Trigonal PbGeSe3 from first principles

The starting structure is that of In2Se3 (C2/m), with In replaced by equal parts of Pb and Ge in one ordered arrangement.

Structure relaxed by rVV10 in a DFT program. Relaxed separately: r2SCAN+rVV10.

Computing times, on virtual CPUs of a shared Intel Xeon (Granite Rapids) server
Method | k-points | One run
rVV10 | 10×10×4 | 72 s on 1 CPU
r2SCAN+rVV10 | 10×10×4 | 34 s on 1 CPU
One run is the wall time to compute the 5-atom cell from scratch, at fixed geometry with those k-points, plus any analysis of its bands, orbitals and charges, which differs between methods.

The density of states is a broadened average over interpolated bands, and can be 20% or more from the value at the Fermi level itself. The geometry comes from the rVV10 functional, which tends to make lattice constants too large, by up to about 3%.

The crystal is trigonal (P3m1). Its primitive cell in extended XYZ format, in Å:
5
Lattice="2.0014 -3.4666 0 4.0029 0 0 0 0 9.4287" pbc="T T T"
Ge 4.003 -2.311 7.524
Se 0 0 9.161
Se 4.003 -2.311 3.593
Se 2.001 -1.156 6.101
Pb 2.001 -1.156 1.908

Property | Method and value
Formation energy (eV/atom) | rVV10 gives −0.206, r2SCAN+rVV10 gives −0.260
Volume per atom (Å³) | rVV10 gives 26.17, r2SCAN+rVV10 gives 25.06
Bulk modulus (GPa) | rVV10 gives 45
Density of states at E_F (states/eV per atom) | rVV10 gives 0.44, r2SCAN+rVV10 gives 0.28
Shear modulus (GPa) | rVV10 gives 9
Highest phonon at Γ (cm⁻¹) | rVV10 gives 197

It has no band gap in rVV10, and the states at the Fermi level are mainly Se p.

At 0 K, rVV10 finds no imaginary vibration at the zone centre.